Relaxed structures: K4Cl3Br

One point defect at a time was put into strained K4Cl3Br: Cl vacancy (site 2 of 2); Br vacancy. The perfect cell has 32 atoms. Its lattice was held, and the atoms relaxed.

K4Cl3Br (R-3m), under +1% of biaxial strain in the (0001) plane ({111} on the underlying cubic axes), relaxed in PBEsol:
{"group": "R-3m", "cell": {"a": 4.511, "c": 43.362}, "sites": [["Br", "3b", 0, 0, 0.5], ["Cl", "3a", 0, 0, 0], ["Cl", "6c", 0, 0, 0.2521], ["K", "6c", 0, 0, 0.1219], ["K", "6c", 0, 0, 0.3739]]}

A neutral Cl vacancy (site 2 of 2) in K4Cl3Br (R-3m), under +1% of biaxial strain in the (0001) plane ({111} on the underlying cubic axes), 32-atom cell, spin-polarized, relaxed in PBEsol:
{"group": "R-3m", "cell": {"a": 9.022, "c": 43.362}, "sites": [["Br", "3b", 0, 0, 0.5], ["Br", "9d", 0, 0.5, 0.5], ["Cl", "6c", 0, 0, 0.2515], ["Cl", "9e", 0, 0.5, 0], ["Cl", "18h", 0.0004, 0.5002, 0.2519], ["K", "6c", 0, 0, 0.1219], ["K", "6c", 0, 0, 0.3739], ["K", "18h", 0.0007, 0.5003, 0.1221], ["K", "18h", 0.0038, 0.5019, 0.3746]]}

A neutral Br vacancy in K4Cl3Br (R-3m), under +1% of biaxial strain in the (0001) plane ({111} on the underlying cubic axes), 32-atom cell, spin-polarized, relaxed in PBEsol:
{"group": "R-3m", "cell": {"a": 9.022, "c": 43.362}, "sites": [["Br", "9e", 0, 0.5, 0], ["Cl", "3b", 0, 0, 0.5], ["Cl", "6c", 0, 0, 0.248], ["Cl", "9d", 0, 0.5, 0.5], ["Cl", "18h", 0, 0.5, 0.7521], ["K", "6c", 0, 0, 0.1261], ["K", "6c", 0, 0, 0.3782], ["K", "18h", 0.0001, 0.5, 0.8739], ["K", "18h", 0.0006, 0.5003, 0.6219]]}
